Relaxed structures: ZrSn3S8

In a sheet of ZrSn3S8, every Sn atom was replaced by Ti, Hf or Pb. Each began in the structure of ZrSn3S8, and the atoms and the in-plane lattice relaxed within its symmetry.

A sheet of ZrTi3S8, relaxed in PBE (GPAW):
12
Lattice="0 3.494 0 -12.0649 0 0 0 0 15.9341" pbc="T T F"
S -4.202 0 6.509
S -0.959 1.747 6.52
S -10.071 0 6.552
S -7.122 1.747 6.585
Ti -12.052 0 7.931
Ti -6.162 0 8.003
Ti -9.107 1.747 7.967
Zr -3.075 1.747 7.967
S -11.092 1.747 9.349
S -8.143 0 9.382
S -1.947 0 9.425
S -5.19 1.747 9.414

A sheet of ZrHf3S8, relaxed in PBE (GPAW):
12
Lattice="0 3.66 0 -12.6709 0 0 0 0 16.0254" pbc="T T F"
S -10.614 0 6.564
S -4.303 0 6.564
S -7.454 1.83 6.569
S -1.103 1.83 6.561
Hf -6.404 0 8.018
Hf -0.055 0 8.007
Hf -9.565 1.83 8.013
Zr -3.229 1.83 8.013
S -8.515 0 9.461
S -2.155 0 9.461
S -11.675 1.83 9.456
S -5.355 1.83 9.465

A sheet of ZrPb3S8, relaxed in PBE (GPAW):
12
Lattice="0 3.7841 0 -13.3263 0 0 0 0 16.082" pbc="T T F"
S -11.133 0 6.472
S -7.784 1.892 6.528
S -1.254 1.892 6.51
S -4.382 0 6.589
Pb -0.087 0 7.989
Pb -10.059 1.892 8.041
Zr -3.396 1.892 8.041
Pb -6.705 0 8.093
S -2.41 0 9.493
S -8.986 0 9.61
S -12.334 1.892 9.554
S -5.539 1.892 9.572

A sheet of ZrPb3S8, held on the lattice of ZrSn3S8, relaxed in PBE (GPAW):
12
Lattice="0 3.6854 0 -12.8549 0 0 0 0 15.9825" pbc="T T F"
S -10.723 0 6.362
S -1.228 1.843 6.372
S -4.246 0 6.499
S -7.491 1.843 6.474
Pb -0.088 0 7.884
Pb -9.703 1.843 7.991
Zr -3.276 1.843 7.991
Pb -6.463 0 8.099
S -2.306 0 9.483
S -11.916 1.843 9.508
S -8.684 0 9.621
S -5.324 1.843 9.611
